Crystal record: SrLiAuGeS2Se2 (P1)

SrLiAuGeS2Se2 was built from SrAg2GeS2Se2 (C2) by replacing Ag by Li, then replacing 50% of the Li by Au in an ordered pattern.

How was it computed?
Structure relaxed by PBEsol in our DFT code. Relaxed separately: the hybrid HSE06 (VASP) and the machine-learned potential SevenNet-l3i5.

Computing times, on virtual CPUs of a shared AMD EPYC server
Method | k-points | One run
PBEsol (our DFT code) | 5×5×5 | 88 s on 1 CPU
r2SCAN (our DFT code) | 5×5×5 | 78 s on 1 CPU
HISS (our DFT code) | 3×3×3 | 1.8 min on 1 CPU
HSE06 (VASP) | 3×3×3 | not given
SevenNet-l3i5 | n/a | under 1 s on 1 CPU
One run is the wall time to compute the 8-atom cell from scratch, at fixed geometry with those k-points, plus any analysis of its bands, orbitals and charges, which differs between methods. Semilocal runs correct the energies, forces and stresses of HISS (our DFT code) and HSE06 (VASP) for a coarse k-mesh, and a single run's time leaves them out.

The formation energy's elemental references include the S8 molecule. The HSE06 k-mesh is coarse, which can put its gap about 0.05 eV off.

Where are the atoms?
The crystal is triclinic (P1). Its primitive cell in POSCAR format:
SrLiAuGeS2Se2
1.0
2.3843 -5.5784 0.0965
6.3865 0.193 -0.1592
-3.8275 2.1237 5.1274
S Ge Se Sr Au Li
2 1 2 1 1 1
Direct
0.8597 0.4806 0.4648
0.5196 0.1371 0.5089
0.5129 0.4868 0.496
0.485 0.8539 0.8825
0.1421 0.5221 0.1371
0.9885 0.9985 0.9944
0.3317 0.3145 0.8096
0.6751 0.6918 0.2068

What does the calculation predict?
Property | Method and value
Band gap (eV) | PBEsol gives 0.54, HSE06 gives 1.81
Formation energy (eV/atom) | PBEsol gives −0.911, HSE06 gives −1.007, SevenNet-l3i5 gives −0.911
Volume per atom (Å³) | PBEsol gives 22.98, HSE06 gives 24.14, SevenNet-l3i5 gives 25.11
Bulk modulus (GPa) | PBEsol gives 36, SevenNet-l3i5 gives 25
Harmonic-mean electron mass (m_e) | PBEsol gives 0.417, HSE06 gives 0.411
Harmonic-mean hole mass (m_e) | PBEsol gives 0.43, HSE06 gives 0.49

In PBEsol the gap is direct; the valence edge is mainly Se p and S p.

What is known of its stability?
At 0 K, PBEsol finds no imaginary vibration at the zone centre.